Relaxed structures: RhIn

In RhIn, one Rh atom in 16 was replaced by Ti or Bi. All runs used one cell of 32 atoms, in which the atoms and the lattice relaxed.

Ti substituting for Rh in RhIn (Pm-3m), 1 in 16, spin-polarized, relaxed in r2SCAN:
{"group": "Fm-3m", "cell": {"a": 12.858}, "sites": [["In", "32f", 0.1242, 0.1242, 0.3758], ["In", "32f", 0.1273, 0.1273, 0.1273], ["Rh", "4b", 0, 0, 0.5], ["Rh", "8c", 0.25, 0.25, 0.25], ["Rh", "24d", 0, 0.25, 0.25], ["Rh", "24e", 0, 0, 0.2479], ["Ti", "4a", 0, 0, 0]]}

Ti substituting for Rh in RhIn (Pm-3m), 1 in 16, spin-polarized, relaxed in PBEsol:
{"group": "Fm-3m", "cell": {"a": 12.794}, "sites": [["In", "32f", 0.1243, 0.1243, 0.3757], ["In", "32f", 0.1275, 0.1275, 0.1275], ["Rh", "4b", 0, 0, 0.5], ["Rh", "8c", 0.25, 0.25, 0.25], ["Rh", "24d", 0, 0.25, 0.25], ["Rh", "24e", 0, 0, 0.2468], ["Ti", "4a", 0, 0, 0]]}

Ti substituting for Rh in RhIn (Pm-3m), 1 in 16, spin-polarized, relaxed in HSE06:
{"group": "Fm-3m", "cell": {"a": 12.833}, "sites": [["In", "32f", 0.1241, 0.1241, 0.3759], ["In", "32f", 0.1269, 0.1269, 0.1269], ["Rh", "4b", 0, 0, 0.5], ["Rh", "8c", 0.25, 0.25, 0.25], ["Rh", "24d", 0, 0.25, 0.25], ["Rh", "24e", 0, 0, 0.2493], ["Ti", "4a", 0, 0, 0]]}

Bi substituting for Rh in RhIn (Pm-3m), 1 in 16, relaxed in r2SCAN:
{"group": "Fm-3m", "cell": {"a": 12.973}, "sites": [["Bi", "4a", 0, 0, 0], ["In", "32f", 0.1231, 0.1231, 0.3769], ["In", "32f", 0.1319, 0.1319, 0.1319], ["Rh", "4b", 0, 0, 0.5], ["Rh", "8c", 0.25, 0.25, 0.25], ["Rh", "24d", 0, 0.25, 0.25], ["Rh", "24e", 0, 0, 0.2484]]}

Bi substituting for Rh in RhIn (Pm-3m), 1 in 16, relaxed in PBEsol:
{"group": "Fm-3m", "cell": {"a": 12.908}, "sites": [["Bi", "4a", 0, 0, 0], ["In", "32f", 0.1232, 0.1232, 0.3768], ["In", "32f", 0.1317, 0.1317, 0.1317], ["Rh", "4b", 0, 0, 0.5], ["Rh", "8c", 0.25, 0.25, 0.25], ["Rh", "24d", 0, 0.25, 0.25], ["Rh", "24e", 0, 0, 0.2483]]}

Bi substituting for Rh in RhIn (Pm-3m), 1 in 16, relaxed in HSE06:
{"group": "Fm-3m", "cell": {"a": 12.947}, "sites": [["Bi", "4a", 0, 0, 0], ["In", "32f", 0.1229, 0.1229, 0.3771], ["In", "32f", 0.1318, 0.1318, 0.1318], ["Rh", "4b", 0, 0, 0.5], ["Rh", "8c", 0.25, 0.25, 0.25], ["Rh", "24d", 0, 0.25, 0.25], ["Rh", "24e", 0, 0, 0.2486]]}
